Crystal record: TaHf2C3 (Immm)

This crystal was modelled from TaTi2C3 (Immm; itself made from TiC by substitution) by replacing Ti by Hf.

How was it computed?
GPAW relaxed the cell in PBE, with GPAW's PBE PAW data sets, plane waves to 550 eV, Gaussian smearing of 0.1 eV. A copy was also relaxed with the machine-learned potential PET-OMat-S.

Computing times, on virtual CPUs of a shared server
Method | k-points | One run
PBE (GPAW) | 11×11×11 | 2.6 min on 6 CPUs
PET-OMat-S | n/a | under 1 s on 1 CPU
One run is the wall time to compute the 6-atom cell from scratch, at fixed geometry with those k-points, plus any analysis of its bands, orbitals and charges, which differs between methods.

The density of states is a broadened average over interpolated bands, and can be 20% or more from the value at the Fermi level itself. The formation energy's elemental references include diamond-cubic C.

Where are the atoms?
The crystal is orthorhombic (Immm). Its primitive cell in JSON:
{"lattice_angstrom": [[0.0, -3.244, 0.0], [0.0, 0.0, 4.5917], [-4.8746, 1.622, -2.2959]], "species": ["C", "C", "C", "Hf", "Hf", "Ta"], "fractional": [[0.8383, 0.3383, 0.6766], [0.1617, 0.6617, 0.3234], [0.5, 0.0, 0.0], [0.8328, 0.8328, 0.6657], [0.1672, 0.1672, 0.3343], [0.5, 0.5, 0.0]]}

What is known of its stability?
At 0 K, PET-OMat-S finds no imaginary vibration in a supercell of 24 atoms.

What does the calculation predict?
Property | PBE | PET-OMat-S
Formation energy (eV/atom) | −0.908 | −0.926
Volume per atom (Å³) | 12.10 | 12.03
Bulk modulus (GPa) | n/a | 257
Density of states at E_F (states/eV per atom) | 0.23 | n/a

It has no band gap in PBE, and the states at the Fermi level are mainly Ta d, Hf d and C p.